Computed properties of FePdNi (Cmcm)

This crystal was built from FePtNi (Amm2) by replacing Pt by Pd, then relaxing it anew from a structure of space group Cmcm.

Structure relaxed by PBEsol in the program VASP. Also run on that structure: r2SCAN (VASP). Relaxed separately: the machine-learned potential PET-OMat-S.

Computing times, on virtual CPUs of a shared Intel Xeon server
Method | k-points | One run
PBEsol (VASP) | 11×11×10 | not given
r2SCAN (VASP) | 11×11×10 | not given
PET-OMat-S | n/a | under 1 s on 1 CPU
PBEsol+DMFT (w2dynamics) | 10×10×10 | 25 min on 8 CPUs
One run is the wall time to compute the 6-atom cell from scratch, at fixed geometry with those k-points, plus any analysis of its bands, orbitals and charges, which differs between methods. DMFT's k-points and times are for primitive cells, which can have fewer atoms, and one run covers its bands and all the iterations of its loop.

The density of states is a broadened average over interpolated bands, and can be 20% or more from the value at the Fermi level itself. Bulk FePdNi (Cmcm) was computed with parallel spins. At its relaxed geometry under PBEsol, one antiparallel start ends within 15 meV per magnetic atom, so the true order is left open.

Property | PBEsol | PET-OMat-S | r2SCAN
Formation energy (eV/atom) | −0.026 | −0.041 | n/a
Spin moment per atom (μB) | 1.25 | n/a | 1.35
Volume per atom (Å³) | 12.21 | 12.23 | n/a
Bulk modulus (GPa) | n/a | 65 | n/a
Density of states at E_F (states/eV per atom) | 0.79 | n/a | 0.62

It has no band gap in PBEsol, and the states at the Fermi level are mainly Fe d, Ni d and Pd d. The force field EAM has no result, as it relaxes the crystal to another structure. Dynamical mean-field theory (PBEsol+DMFT in w2dynamics; U = 6.6 eV and J = 0.82 eV on Fe d; U = 8.5 eV and J = 0.93 eV on Ni d; U = 5.1 eV and J = 0.7 eV on Pd d) describes the paramagnet at 600 K. Such results depend on U and J. The paramagnet is a bad metal, in which d electrons of Fe scatter too strongly to form quasiparticles, so it has no mass enhancement. It has unscreened d moments of up to 2.6 μB.

At 0 K, PET-OMat-S finds no imaginary vibration in a supercell of 48 atoms. In PBEsol another structure, of space group Imm2, lies 7 meV/atom lower.

data_FePdNi
_symmetry_space_group_name_H-M 'Cmcm'
_symmetry_Int_Tables_number 63
_cell_length_a 3.697
_cell_length_b 10.61
_cell_length_c 3.734
_cell_angle_alpha 90
_cell_angle_beta 90
_cell_angle_gamma 90
loop_
_atom_site_label
_atom_site_fract_x
_atom_site_fract_y
_atom_site_fract_z
Fe1 0 0.077 0.75
Ni1 0 0.575 0.25
Pd1 0 0.2509 0.25